Tetragonal ScCu4ZnAl2 from first principles

ScCu4ZnAl2 was derived from TiCu4ZnAl2 (P4/mmm) by replacing Ti by Sc.

Method
Our DFT code relaxed the cell in r2SCAN, with our DFT code's soft PAW datasets, plane waves to 500 eV, Gaussian smearing of 0.1 eV. A copy was also relaxed with the hybrid HSE06 (our DFT code) and PBEsol (our DFT code).

Computing times, on virtual CPUs of a shared AMD EPYC server
Method | k-points | One run
r2SCAN (our DFT code) | 9×9×6 | 53 s on 1 CPU
r2SCAN (GPAW) | 9×9×6 | not given
PBEsol (our DFT code) | 9×9×6 | 39 s on 1 CPU
r2SCAN+SOC (our DFT code) | 9×9×6 | 93 s on 1 CPU
HSE06 (our DFT code) | 7×7×5 | 43 s on 4 CPUs
One run is the wall time to compute the 8-atom cell from scratch, at fixed geometry with those k-points, plus any analysis of its bands, orbitals and charges, which differs between methods.

HSE06 tends to make a metal's bands too wide and its moments too large, so a GGA is often nearer to measurement. The density of states is a broadened average over interpolated bands, and can be 20% or more from the value at the Fermi level itself.

Structure
The crystal is tetragonal (P4/mmm). Its primitive cell in JSON:
{"lattice_angstrom": [[4.1519, 0.0, 0.0], [0.0, 4.1519, 0.0], [0.0, 0.0, 6.4154]], "species": ["Al", "Al", "Sc", "Cu", "Cu", "Cu", "Cu", "Zn"], "fractional": [[0.0, 0.0, 0.5], [0.5, 0.5, 0.0], [0.0, 0.0, 0.0], [0.0, 0.5, 0.2694], [0.0, 0.5, 0.7306], [0.5, 0.0, 0.2694], [0.5, 0.0, 0.7306], [0.5, 0.5, 0.5]]}

Properties
Property | Method and value
Formation energy (eV/atom) | r2SCAN gives −0.252, HSE06 gives −0.253, PBEsol gives −0.245
Volume per atom (Å³) | r2SCAN gives 13.82, HSE06 gives 14.23, PBEsol gives 13.66
Bulk modulus (GPa) | PBEsol gives 121
Density of states at E_F (states/eV per atom) | r2SCAN gives 0.36, HSE06 gives 0.27, PBEsol gives 0.39
Shear modulus (GPa) | PBEsol gives 45
Debye temperature from elasticity (K) | PBEsol gives 370

It has no band gap in r2SCAN. It has none in HSE06 either.

Stability
At 0 K, PBEsol finds an imaginary vibration in a supercell of 144 atoms, which may only come from too few k-points, though HSE06 finds no imaginary vibration at the zone centre.